Relaxed structures: RuSe2

In RuSe2, a fraction x of the Ru atoms was replaced by Ir. Every composition used one cell of 12 atoms with 4 of these sites, and the atoms and the lattice relaxed.

IrRu3Se8 (R-3), relaxed in LDA (SIESTA):
{"group": "R-3", "cell": {"a": 8.413, "c": 10.285}, "sites": [["Ir", "3a", 0, 0, 0], ["Ru", "9e", 0, 0.5, 0], ["Se", "6c", 0, 0, 0.3742], ["Se", "18f", 0.0023, 0.7486, 0.1255]]}

IrRuSe4 (P21/c), relaxed in LDA (SIESTA):
{"group": "P2_1/c", "cell": {"a": 5.964, "b": 5.969, "c": 5.968, "beta": 90.09}, "sites": [["Ir", "2d", 0.5, 0, 0.5], ["Ru", "2a", 0, 0, 0], ["Se", "4e", 0.1242, 0.1287, 0.6291], ["Se", "4e", 0.3688, 0.6267, 0.6261]]}

Ir3RuSe8 (R-3), relaxed in LDA (SIESTA):
{"group": "R-3", "cell": {"a": 8.476, "c": 10.364}, "sites": [["Ir", "9e", 0, 0.5, 0], ["Ru", "3a", 0, 0, 0], ["Se", "6c", 0, 0, 0.3703], ["Se", "18f", 0.0045, 0.7546, 0.1229]]}

IrSe2 (Pa-3), relaxed in PBEsol (GPAW):
{"group": "Pa-3", "cell": {"a": 6.008}, "sites": [["Ir", "4a", 0, 0, 0], ["Se", "8c", 0.1296, 0.6296, 0.8704]]}

IrSe2 (Pa-3), relaxed in LDA (SIESTA):
{"group": "Pa-3", "cell": {"a": 6.013}, "sites": [["Ir", "4a", 0, 0, 0], ["Se", "8c", 0.1302, 0.6302, 0.8698]]}
